Relaxed structures: NaCoZr2F11

The amount of O in NaCoZr2F11 was varied, by putting it in place of one F atom (site 5 of 5) in cells of 30 and 15 atoms. In each cell the atoms and the lattice relaxed.

NaCoZr2F11 (C2/m), spin-polarized, relaxed in r2SCAN (VASP):
{"group": "C2/m", "cell": {"a": 9.151, "b": 6.699, "c": 7.751, "beta": 116.26}, "sites": [["Co", "2c", 0, 0, 0.5], ["F", "2d", 0, 0.5, 0.5], ["F", "4g", 0, 0.3268, 0], ["F", "4i", 0.2349, 0.5, 0.8943], ["F", "4i", 0.2489, 0.5, 0.3506], ["F", "8j", 0.0122, 0.2023, 0.3128], ["Na", "2a", 0, 0, 0], ["Zr", "4i", 0.0043, 0.5, 0.2351]]}

NaCoZr2F11 (C2/m), spin-polarized, relaxed in WC (SIESTA):
{"group": "C2/m", "cell": {"a": 9.125, "b": 6.729, "c": 7.768, "beta": 115.95}, "sites": [["Co", "2c", 0, 0, 0.5], ["F", "2d", 0, 0.5, 0.5], ["F", "4g", 0, 0.3285, 0], ["F", "4i", 0.2286, 0.5, 0.8882], ["F", "4i", 0.2435, 0, 0.6516], ["F", "8j", 0.0205, 0.2042, 0.3146], ["Na", "2a", 0, 0, 0], ["Zr", "4i", 0.0092, 0.5, 0.2379]]}

O substituting for F (site 5 of 5) in NaCoZr2F11 (C2/m), 9.09% O, spin-polarized, relaxed in r2SCAN (VASP):
{"group": "C2/m", "cell": {"a": 9.029, "b": 6.806, "c": 7.494, "beta": 116.32}, "sites": [["Co", "2c", 0, 0, 0.5], ["F", "4g", 0, 0.3239, 0], ["F", "4i", 0.2374, 0.5, 0.9097], ["F", "4i", 0.2406, 0, 0.6493], ["F", "8j", 0.0158, 0.1897, 0.3198], ["Na", "2a", 0, 0, 0], ["O", "2d", 0, 0.5, 0.5], ["Zr", "4i", 0.0032, 0.5, 0.243]]}

O substituting for F (site 5 of 5) in NaCoZr2F11 (C2/m), 9.09% O, spin-polarized, relaxed in PBE (VASP):
{"group": "C2/m", "cell": {"a": 9.127, "b": 6.904, "c": 7.599, "beta": 115.75}, "sites": [["Co", "2c", 0, 0, 0.5], ["F", "4g", 0, 0.3258, 0], ["F", "4i", 0.2334, 0.5, 0.9009], ["F", "4i", 0.2419, 0, 0.648], ["F", "8j", 0.0158, 0.1943, 0.3209], ["Na", "2a", 0, 0, 0], ["O", "2d", 0, 0.5, 0.5], ["Zr", "4i", 0.0046, 0.5, 0.2436]]}
